Tetragonal SmGd2AlN from first principles

SmGd2AlN was modelled from Sm3AlN (Pm-3m) by replacing 66.7% of the Sm by Gd in an ordered pattern.

How was it computed?
Structure relaxed by PBEsol in the program VASP. Relaxed separately: the machine-learned potential PET-OMat-S.

Computing times, on virtual CPUs of a shared Intel Xeon server
Method | k-points | One run
PBEsol (VASP) | 7×7×7 | 5.5 min on 16 CPUs
PET-OMat-S | n/a | under 1 s on 1 CPU
One run is the wall time to compute the 5-atom cell from scratch, at fixed geometry with those k-points, plus any analysis of its bands, orbitals and charges, which differs between methods.

PBEsol: Without U the 4f levels lie too near the Fermi level. The density of states is a broadened average over interpolated bands, and can be 20% or more from the value at the Fermi level itself. The spins were started parallel, and another order may lie lower.

What does the calculation predict?
Property | PBEsol | PET-OMat-S
Formation energy (eV/atom) | −0.877 | −0.870
Spin moment per atom (μB) | 4.02 | n/a
Volume per atom (Å³) | 22.31 | 23.04
Bulk modulus (GPa) | n/a | 76
Density of states within 0.4 eV of E_F (states/eV per atom) | 1.88 | n/a

It has no band gap in PBEsol, and the states at the Fermi level are mainly Sm f.

What is known of its stability?
At 0 K, PET-OMat-S finds no imaginary vibration in a supercell of 40 atoms. Its PBEsol energy of mixing from Sm3AlN and Gd3AlN in the Pm-3m structure is +6 meV/atom.

Where are the atoms?
The crystal is tetragonal (P4/mmm). Its primitive cell in POSCAR format:
SmGd2AlN
1.0
4.7953 0 0
0 4.8501 0
0 0 4.7953
N Al Gd Sm
1 1 2 1
Direct
0.5 0.5 0.5
0 0 0
0.5 0.5 0
0 0.5 0.5
0.5 0 0.5